Relaxed structures: MgRhGa

One point defect at a time was put into MgRhGa: Ga vacancy; Rh vacancy (next to 6 Ga and 3 Mg). The perfect cell has 27 atoms. Its lattice was held, and the atoms relaxed.

MgRhGa (P31m), relaxed in r2SCAN (VASP):
{"group": "P31m", "cell": {"a": 6.531, "c": 3.936}, "sites": [["Ga", "3c", 0, 0.7479, 0.5006], ["Mg", "3c", 0, 0.4191, 0.9996], ["Rh", "1a", 0, 0, 0.0006], ["Rh", "2b", "1/3", "2/3", 0.4994]]}

MgRhGa (P31m), relaxed in PBEsol (VASP):
{"group": "P31m", "cell": {"a": 6.557, "c": 3.877}, "sites": [["Ga", "3c", 0, 0.2537, 0.4997], ["Mg", "3c", 0, 0.583, 0.0002], ["Rh", "1a", 0, 0, 0.9997], ["Rh", "2b", "1/3", "2/3", 0.5003]]}

A neutral Ga vacancy in MgRhGa (P31m), 27-atom cell, relaxed in r2SCAN (VASP):
26
Lattice="-3.2654 -5.6558 3.9358 6.5308 0 3.9358 -3.2654 5.6558 3.9358" pbc="T T T"
Ga -1.527 0 2.098
Mg 3.119 0 3.749
Mg -1.325 -2.265 3.973
Rh 0.265 0 3.954
Mg -1.325 2.265 3.973
Ga -2.252 -4.29 5.744
Ga -2.252 4.29 5.744
Rh 0.272 -3.803 5.768
Ga -1.731 0 5.8
Rh 0.272 3.803 5.768
Rh -3.354 -1.953 5.905
Rh -3.354 1.953 5.905
Rh 3.175 -1.735 5.964
Rh 3.175 1.735 5.964
Ga 0.678 -1.359 6.115
Ga 0.678 1.359 6.115
Mg -1.325 -2.652 7.768
Mg -3.7 0 7.826
Mg -1.325 2.652 7.768
Mg 1.898 -3.291 7.918
Mg 1.898 3.291 7.918
Mg 2.462 0 8.018
Rh -0.505 0 8.107
Ga 0.627 -1.512 9.833
Ga 0.627 1.512 9.833
Rh -0.08 0 11.712

A neutral Ga vacancy in MgRhGa (P31m), 27-atom cell, relaxed in PBEsol (VASP):
26
Lattice="-3.2787 -5.6788 3.8767 6.5573 0 3.8767 -3.2787 5.6788 3.8767" pbc="T T T"
Ga -1.584 0 2.085
Mg 3.085 0 3.713
Mg -1.302 -2.285 3.888
Rh 0.254 0 3.884
Mg -1.302 2.285 3.888
Ga -2.28 -4.296 5.652
Rh 0.222 -3.81 5.677
Ga -1.717 0 5.696
Rh 0.222 3.81 5.677
Ga -2.28 4.296 5.652
Rh -3.326 -1.952 5.794
Rh -3.326 1.952 5.794
Rh 3.189 -1.77 5.9
Rh 3.189 1.77 5.9
Ga 0.696 -1.374 6.019
Ga 0.696 1.374 6.019
Mg -1.325 -2.634 7.663
Mg -3.731 0 7.689
Mg -1.325 2.634 7.663
Mg 1.886 -3.327 7.803
Mg 1.886 3.327 7.803
Mg 2.472 0 7.894
Rh -0.479 0 7.987
Ga 0.677 -1.511 9.703
Ga 0.677 1.511 9.703
Rh -0.105 0 11.552

A neutral Rh vacancy (next to 6 Ga and 3 Mg) in MgRhGa (P31m), 27-atom cell, relaxed in r2SCAN (VASP):
{"group": "R3m", "cell": {"a": 11.312, "c": 11.807}, "sites": [["Ga", "9b", 0.1636, 0.0818, 0.5012], ["Ga", "9b", 0.1668, 0.0834, 0.1648], ["Ga", "9b", 0.1699, 0.0849, 0.8329], ["Mg", "9b", 0.0533, 0.5266, 0.6665], ["Mg", "9b", 0.0533, 0.5266, 0.3338], ["Mg", "9b", 0.0555, 0.5278, 0.9998], ["Rh", "3a", 0, 0, 0.3279], ["Rh", "3a", 0, 0, 0.6739], ["Rh", "18c", 0.0004, 0.3322, 0.1669]]}

A neutral Rh vacancy (next to 6 Ga and 3 Mg) in MgRhGa (P31m), 27-atom cell, relaxed in PBEsol (VASP):
{"group": "R3m", "cell": {"a": 11.358, "c": 11.63}, "sites": [["Ga", "9b", 0.1678, 0.0839, 0.5006], ["Ga", "9b", 0.1679, 0.0839, 0.1674], ["Ga", "9b", 0.169, 0.0845, 0.8316], ["Mg", "9b", 0.0544, 0.5272, 0.3324], ["Mg", "9b", 0.0565, 0.5282, 0.9999], ["Mg", "9b", 0.0574, 0.5287, 0.6676], ["Rh", "3a", 0, 0, 0.3307], ["Rh", "3a", 0, 0, 0.67], ["Rh", "18c", 0.0021, 0.3337, 0.8334]]}
